Relaxed structures: CdZnS2

One point defect at a time was put into CdZnS2: Zn vacancy; Zn interstitial; Li interstitial. The perfect cell has 36 atoms. Its lattice was held, and the atoms relaxed.

A neutral Zn vacancy in CdZnS2 (P3m1), 36-atom cell, spin-polarized, relaxed in r2SCAN (VASP):
{"group": "R3m", "cell": {"a": 11.906, "c": 19.748}, "sites": [["Cd", "9b", 0.2108, 0.1054, 0.5003], ["Cd", "9b", 0.222, 0.444, 0.5027], ["Cd", "9b", 0.2221, 0.1111, 0.1714], ["S", "3a", 0, 0, 0.1189], ["S", "3a", 0, 0, 0.4392], ["S", "3a", 0, 0, 0.7847], ["S", "9b", 0.2142, 0.4283, 0.9636], ["S", "9b", 0.2217, 0.1109, 0.9647], ["S", "9b", 0.2218, 0.1109, 0.6302], ["S", "18c", 0.0008, 0.3335, 0.1185], ["Zn", "3a", 0, 0, 0.0008], ["Zn", "3a", 0, 0, 0.6664], ["Zn", "18c", 0.0003, 0.3341, 0.6672]]}

A neutral Zn vacancy in CdZnS2 (P3m1), 36-atom cell, spin-polarized, relaxed in PBEsol (VASP) (doubtful):
{"group": "R3m", "cell": {"a": 11.82, "c": 19.603}, "sites": [["Cd", "9b", 0.2094, 0.1047, 0.5008], ["Cd", "9b", 0.2216, 0.4432, 0.5026], ["Cd", "9b", 0.2221, 0.4443, 0.839], ["S", "3a", 0, 0, 0.119], ["S", "3a", 0, 0, 0.4378], ["S", "3a", 0, 0, 0.7852], ["S", "9b", 0.2175, 0.435, 0.9645], ["S", "9b", 0.222, 0.111, 0.9645], ["S", "9b", 0.2221, 0.111, 0.6303], ["S", "18c", 0, 0.3347, 0.7852], ["Zn", "3a", 0, 0, 0.0003], ["Zn", "3a", 0, 0, 0.6665], ["Zn", "18c", 0.0021, 0.3337, 0.9996]]}

A neutral Zn interstitial in CdZnS2 (P3m1), 36-atom cell, relaxed in r2SCAN (VASP):
{"group": "R3m", "cell": {"a": 11.906, "c": 19.748}, "sites": [["Cd", "9b", 0.1078, 0.2156, 0.9432], ["Cd", "9b", 0.1103, 0.5551, 0.2801], ["Cd", "9b", 0.111, 0.2221, 0.2792], ["S", "9b", 0.1035, 0.5518, 0.7458], ["S", "9b", 0.1096, 0.2192, 0.4071], ["S", "9b", 0.111, 0.2221, 0.7408], ["S", "9b", 0.2189, 0.4377, 0.5564], ["S", "9b", 0.2209, 0.4417, 0.8972], ["S", "9b", 0.2211, 0.1106, 0.5638], ["Zn", "3a", 0, 0, 0.0219], ["Zn", "9b", 0.2158, 0.1079, 0.4469], ["Zn", "9b", 0.2191, 0.4382, 0.7806], ["Zn", "9b", 0.2204, 0.4409, 0.4407]]}

A neutral Zn interstitial in CdZnS2 (P3m1), 36-atom cell, relaxed in PBEsol (VASP):
{"group": "R3m", "cell": {"a": 11.82, "c": 19.603}, "sites": [["Cd", "9b", 0.1102, 0.5551, 0.2811], ["Cd", "9b", 0.1109, 0.2218, 0.9429], ["Cd", "9b", 0.111, 0.222, 0.2799], ["S", "9b", 0.1008, 0.5504, 0.744], ["S", "9b", 0.1099, 0.2198, 0.4076], ["S", "9b", 0.111, 0.5555, 0.4084], ["S", "9b", 0.2198, 0.4395, 0.5584], ["S", "9b", 0.2211, 0.1106, 0.5646], ["S", "9b", 0.2215, 0.1107, 0.2288], ["Zn", "3a", 0, 0, 0.0191], ["Zn", "9b", 0.2149, 0.1074, 0.4472], ["Zn", "9b", 0.2208, 0.4416, 0.4416], ["Zn", "9b", 0.221, 0.4419, 0.778]]}

A neutral Li interstitial in CdZnS2 (P3m1), 36-atom cell, relaxed in r2SCAN (VASP):
{"group": "R3m", "cell": {"a": 11.906, "c": 19.748}, "sites": [["Cd", "9b", 0.1064, 0.5532, 0.9456], ["Cd", "9b", 0.1101, 0.555, 0.609], ["Cd", "9b", 0.1111, 0.2221, 0.6076], ["Li", "3a", 0, 0, 0.1731], ["S", "9b", 0.1083, 0.2166, 0.736], ["S", "9b", 0.1104, 0.2209, 0.0709], ["S", "9b", 0.1111, 0.2222, 0.4059], ["S", "9b", 0.2177, 0.1089, 0.2223], ["S", "9b", 0.2215, 0.1108, 0.891], ["S", "9b", 0.222, 0.4441, 0.224], ["Zn", "9b", 0.2164, 0.4328, 0.7686], ["Zn", "9b", 0.2215, 0.4429, 0.1063], ["Zn", "9b", 0.2218, 0.4436, 0.4402]]}

A neutral Li interstitial in CdZnS2 (P3m1), 36-atom cell, relaxed in PBEsol (VASP):
{"group": "R3m", "cell": {"a": 11.82, "c": 19.603}, "sites": [["Cd", "9b", 0.1066, 0.5533, 0.9452], ["Cd", "9b", 0.111, 0.5555, 0.6094], ["Cd", "9b", 0.111, 0.222, 0.6078], ["Li", "3a", 0, 0, 0.1726], ["S", "9b", 0.1083, 0.2166, 0.736], ["S", "9b", 0.1104, 0.2208, 0.0711], ["S", "9b", 0.111, 0.2221, 0.4055], ["S", "9b", 0.2189, 0.1095, 0.2228], ["S", "9b", 0.2217, 0.1109, 0.8912], ["S", "9b", 0.2221, 0.4442, 0.2241], ["Zn", "9b", 0.2167, 0.4333, 0.7687], ["Zn", "9b", 0.2216, 0.4431, 0.106], ["Zn", "9b", 0.2216, 0.4433, 0.4399]]}
